Relaxed structures: YTaO4

One point defect at a time was put into YTaO4: O vacancy (3-fold site); Ta vacancy; Y-on-Ta antisite. The perfect cell has 24 atoms. Its lattice was held, and the atoms relaxed.

A neutral O vacancy (3-fold site) in YTaO4 (P2/c), 24-atom cell, relaxed in PBEsol (Quantum ESPRESSO):
23
Lattice="4.4941 0 5.2357 -5.1034 5.4179 0.0133 -5.1034 -5.4179 0.0133" pbc="T T T"
O -6.452 3.036 0.085
O -6.384 -2.296 0.206
O -9.008 -0.433 0.545
O -3.85 -0.429 0.494
Ta -2.689 -1.666 1.324
Y -5.235 1.276 1.322
Y -0.194 1.288 1.279
Ta -2.676 3.808 1.349
O -1.492 -0.442 2.112
O -6.64 -0.358 2.168
O -4.071 -2.445 2.551
O -4.057 3.016 2.573
O -1.703 -3.038 2.69
O -1.673 2.412 2.709
O -4.166 0.404 3.135
Ta -3.093 -3.834 3.853
Ta -3.011 1.648 3.943
Y -5.557 -1.268 3.952
Y -0.475 -1.303 3.961
O -1.813 0.441 4.734
O 3.204 0.427 4.69
O 0.805 2.362 5.141
O 0.768 -3.042 5.19

A neutral Y-on-Ta antisite in YTaO4 (P2/c), 24-atom cell, relaxed in PBEsol (Quantum ESPRESSO):
24
Lattice="4.4941 0 5.2357 -5.1034 5.4179 0.0133 -5.1034 -5.4179 0.0133" pbc="T T T"
O -3.821 2.53 0.037
O -6.493 2.976 0.057
O -6.446 -2.372 0.203
O -3.84 -0.352 0.418
O -8.832 -0.302 0.515
Ta -2.702 -1.643 1.279
Y -5.256 1.308 1.326
Y -0.152 1.311 1.312
Ta -2.706 3.775 1.359
O -1.679 -0.302 2.136
O -6.671 -0.352 2.233
O -4.065 -2.372 2.448
O -1.587 -2.888 2.601
O -4.018 2.976 2.594
O -1.643 2.42 2.745
O 0.812 0.173 2.933
O -4.194 0.406 3.142
Y -3.009 -3.897 3.943
Y -0.512 -1.311 3.904
Ta -3.009 1.645 3.943
Y -5.505 -1.311 3.982
O -1.824 0.406 4.744
O 3.377 0.173 4.927
O 0.729 -2.998 5.128
